Relaxed structures: MoCo5Pt6

Films of MoCo5Pt6 with (001) faces were cut to different thicknesses. Each has the bulk's composition, and bare surfaces. Indices refer to the conventional cell of the ordered crystal (Immm). On the tetragonal axes of the simpler crystal in which Co and Mo aren't told apart, (001) is of the type {110}. The in-plane lattice was held at the bulk's, and all atoms relaxed.

The (001) surface of MoCo5Pt6 (Immm), 5.7 Å film, spin-polarized, relaxed in PBEsol:
12
Lattice="3.7646 0 0 0 7.4495 0 0 0 16.8066" pbc="T T F"
Pt 1.882 1.812 6.542
Pt 1.882 5.637 6.542
Co 0 0 6.627
Co 0 3.725 6.641
Co 1.882 0 8.403
Pt 0 1.841 8.403
Mo 1.882 3.725 8.403
Pt 0 5.608 8.403
Co 0 0 10.179
Co 0 3.725 10.166
Pt 1.882 1.812 10.264
Pt 1.882 5.637 10.264

The (001) surface of MoCo5Pt6 (Immm), 11.3 Å film, spin-polarized, relaxed in PBEsol:
24
Lattice="3.7646 0 0 0 7.4495 0 0 0 22.4698" pbc="T T F"
Pt 1.882 1.76 6.539
Pt 1.882 5.689 6.539
Co 0 0 6.66
Co 0 3.725 6.656
Mo 1.882 3.725 8.236
Co 1.882 0 8.413
Pt 0 1.839 8.426
Pt 0 5.611 8.426
Co 0 0 10.317
Pt 1.882 1.867 10.304
Co 0 3.725 10.308
Pt 1.882 5.582 10.304
Co 1.882 0 12.161
Pt 0 1.858 12.165
Co 1.882 3.725 12.153
Pt 0 5.592 12.165
Pt 1.882 1.886 14.044
Pt 1.882 5.564 14.044
Co 0 3.725 14.056
Mo 0 0 14.234
Co 1.882 0 15.814
Co 1.882 3.725 15.81
Pt 0 1.965 15.931
Pt 0 5.485 15.931

The (001) surface of MoCo5Pt6 (Immm), 17.0 Å film, spin-polarized, relaxed in PBEsol:
36
Lattice="3.7646 0 0 0 7.4495 0 0 0 28.133" pbc="T T F"
Pt 1.882 1.756 6.542
Pt 1.882 5.693 6.542
Co 0 0 6.653
Co 0 3.725 6.653
Mo 1.882 3.725 8.24
Co 1.882 0 8.433
Pt 0 1.838 8.426
Pt 0 5.612 8.426
Co 0 0 10.302
Pt 1.882 1.868 10.307
Co 0 3.725 10.286
Pt 1.882 5.582 10.307
Co 1.882 0 12.212
Pt 0 1.88 12.167
Co 1.882 3.725 12.174
Pt 0 5.57 12.167
Mo 0 0 14.067
Pt 1.882 1.891 14.067
Co 0 3.725 14.067
Pt 1.882 5.558 14.067
Co 1.882 0 15.921
Pt 0 1.88 15.966
Co 1.882 3.725 15.959
Pt 0 5.57 15.966
Co 0 0 17.831
Pt 1.882 1.868 17.826
Co 0 3.725 17.847
Pt 1.882 5.582 17.826
Co 1.882 0 19.7
Pt 0 1.838 19.707
Pt 0 5.612 19.707
Mo 1.882 3.725 19.893
Co 0 0 21.48
Co 0 3.725 21.48
Pt 1.882 1.756 21.591
Pt 1.882 5.693 21.591
